Relaxed structures: FePt3Ni12

In FePt3Ni12, every Ni atom was replaced by Co or Pd. Each began in the structure of FePt3Ni12, and the atoms and the lattice relaxed within its symmetry.

FePt3Pd12 (P4/mmm), held on the lattice of FePt3Ni12, spin-polarized, relaxed in PBEsol (VASP):
{"group": "P4/mmm", "cell": {"a": 3.575, "c": 14.273}, "sites": [["Fe", "1a", 0, 0, 0], ["Pd", "1c", 0.5, 0.5, 0], ["Pd", "1d", 0.5, 0.5, 0.5], ["Pd", "2h", 0.5, 0.5, 0.2454], ["Pd", "4i", 0, 0.5, 0.1185], ["Pd", "4i", 0, 0.5, 0.3733], ["Pt", "1b", 0, 0, 0.5], ["Pt", "2g", 0, 0, 0.2468]]}
